Crystal record: Zn6Se3TeS2 (P2)

Zn6Se3TeS2 was built from Zn2SeTe (P2; itself made from HgTe by substitution) by replacing 66.7% of the Te by S in an ordered pattern.

PBEsol: plane-wave DFT (our DFT code), gave the structure
HSEsol: hybrid DFT (our DFT code), at the PBEsol geometry
PBE+rVV10L+U: plane-wave DFT (VASP; U = 5 eV on Zn d), at the PBEsol geometry

Computing times, on virtual CPUs of a shared Intel Xeon (Granite Rapids) server
Method | k-points | One run
PBEsol (our DFT code) | 3×6×3 | 2 min on 1 CPU
PBE+rVV10L+U (VASP) | 3×6×3 | not given
r2SCAN (our DFT code) | 3×6×3 | 90 s on 1 CPU
HSEsol (our DFT code) | 2×3×2 | 5.7 min on 1 CPU
One run is the wall time to compute the 12-atom cell from scratch, at fixed geometry with those k-points, plus any analysis of its bands, orbitals and charges, which differs between methods.

Spin-orbit coupling is left out of the properties listed below, though the crystal holds Te. The formation energy's elemental references include the S8 molecule.

The crystal is monoclinic (P2). Its primitive cell in extended XYZ format, in Å:
12
Lattice="6.8847 0 0.0044 0 3.8944 0 0.006 0 8.9353" pbc="T T T"
Zn 1.647 2.872 7.418
Zn 0.003 2.093 4.468
Zn 1.654 1.021 1.669
Zn 5.237 1.021 7.271
Zn 3.445 3.766 4.47
Zn 5.243 2.872 1.522
Se 0 1.878 0
Se 1.689 0.945 5.89
Se 5.202 0.945 3.05
S 1.697 2.948 3.031
S 5.194 2.948 5.908
Te 3.442 0.055 0.002

Band gap (eV): PBEsol gives 0.48, HSEsol gives 1.45, PBE+rVV10L+U gives 0.63
Formation energy (eV/atom): PBEsol gives −0.504
Volume per atom (Å³): PBEsol gives 19.96
Bulk modulus (GPa): PBEsol gives 73

In PBEsol the gap is direct; the valence edge is mainly Te p and Se p. The force field Stillinger-Weber disagrees on the volume per atom, giving 21.42 Å³.

At 0 K, PBEsol finds no imaginary vibration at the zone centre. Its PBEsol energy of mixing from Zn2SeTe and Zn2SeS in the P2 structure is +13 meV/atom.